Relaxed structures: BeTe

A uniaxial stress strained BeTe along [001]. Positive strain is tensile. The atoms and the rest of the lattice relaxed, so that the only stress is the imposed one.

BeTe (F-43m), relaxed in TM (VASP):
{"group": "F-43m", "cell": {"a": 5.602}, "sites": [["Be", "4a", 0, 0, 0], ["Te", "4c", 0.25, 0.25, 0.25]]}

BeTe (F-43m), -1.5% uniaxial strain along [001], relaxed in r2SCAN (VASP):
{"group": "I-4m2", "cell": {"a": 4.021, "c": 5.578}, "sites": [["Be", "2a", 0, 0, 0], ["Te", "2c", 0, 0.5, 0.25]]}

BeTe (F-43m), -1.5% uniaxial strain along [001], relaxed in PBEsol (Quantum ESPRESSO):
{"group": "I-4m2", "cell": {"a": 3.982, "c": 5.523}, "sites": [["Be", "2a", 0, 0, 0], ["Te", "2d", 0, 0.5, 0.75]]}

BeTe (F-43m), -1.5% uniaxial strain along [001], relaxed in TM (VASP):
{"group": "I-4m2", "cell": {"a": 3.98, "c": 5.519}, "sites": [["Be", "2a", 0, 0, 0], ["Te", "2d", 0, 0.5, 0.75]]}

BeTe (F-43m), -0.75% uniaxial strain along [001], relaxed in r2SCAN (VASP):
{"group": "I-4m2", "cell": {"a": 4.012, "c": 5.62}, "sites": [["Be", "2a", 0, 0, 0], ["Te", "2d", 0, 0.5, 0.75]]}

BeTe (F-43m), -0.75% uniaxial strain along [001], relaxed in PBEsol (Quantum ESPRESSO):
{"group": "I-4m2", "cell": {"a": 3.974, "c": 5.565}, "sites": [["Be", "2a", 0, 0, 0], ["Te", "2d", 0, 0.5, 0.75]]}

BeTe (F-43m), -0.75% uniaxial strain along [001], relaxed in TM (VASP):
{"group": "I-4m2", "cell": {"a": 3.97, "c": 5.561}, "sites": [["Be", "2a", 0, 0, 0], ["Te", "2d", 0, 0.5, 0.75]]}

BeTe (F-43m), +0.75% uniaxial strain along [001], relaxed in r2SCAN (VASP):
{"group": "I-4m2", "cell": {"a": 3.996, "c": 5.705}, "sites": [["Be", "2a", 0, 0, 0], ["Te", "2d", 0, 0.5, 0.75]]}

BeTe (F-43m), +0.75% uniaxial strain along [001], relaxed in PBEsol (Quantum ESPRESSO):
{"group": "I-4m2", "cell": {"a": 3.956, "c": 5.649}, "sites": [["Be", "2a", 0, 0, 0], ["Te", "2d", 0, 0.5, 0.75]]}

BeTe (F-43m), +0.75% uniaxial strain along [001], relaxed in TM (VASP):
{"group": "I-4m2", "cell": {"a": 3.953, "c": 5.645}, "sites": [["Be", "2a", 0, 0, 0], ["Te", "2d", 0, 0.5, 0.75]]}

BeTe (F-43m), +1.5% uniaxial strain along [001], relaxed in r2SCAN (VASP):
{"group": "I-4m2", "cell": {"a": 3.988, "c": 5.748}, "sites": [["Be", "2a", 0, 0, 0], ["Te", "2d", 0, 0.5, 0.75]]}

BeTe (F-43m), +1.5% uniaxial strain along [001], relaxed in PBEsol (Quantum ESPRESSO):
{"group": "I-4m2", "cell": {"a": 3.948, "c": 5.691}, "sites": [["Be", "2a", 0, 0, 0], ["Te", "2d", 0, 0.5, 0.75]]}

BeTe (F-43m), +1.5% uniaxial strain along [001], relaxed in TM (VASP):
{"group": "I-4m2", "cell": {"a": 3.945, "c": 5.687}, "sites": [["Be", "2a", 0, 0, 0], ["Te", "2d", 0, 0.5, 0.75]]}

BeTe (F-43m), +1.5% uniaxial strain along [001], other dimensions held, relaxed in r2SCAN (VASP):
{"group": "I-4m2", "cell": {"a": 4.004, "c": 5.748}, "sites": [["Be", "2a", 0, 0, 0], ["Te", "2d", 0, 0.5, 0.75]]}

BeTe (F-43m), +1.5% uniaxial strain along [001], other dimensions held, relaxed in PBEsol (Quantum ESPRESSO):
{"group": "I-4m2", "cell": {"a": 3.965, "c": 5.691}, "sites": [["Be", "2a", 0, 0, 0], ["Te", "2d", 0, 0.5, 0.75]]}

BeTe (F-43m), +1.5% uniaxial strain along [001], other dimensions held, relaxed in TM (VASP):
{"group": "I-4m2", "cell": {"a": 3.962, "c": 5.687}, "sites": [["Be", "2a", 0, 0, 0], ["Te", "2d", 0, 0.5, 0.75]]}
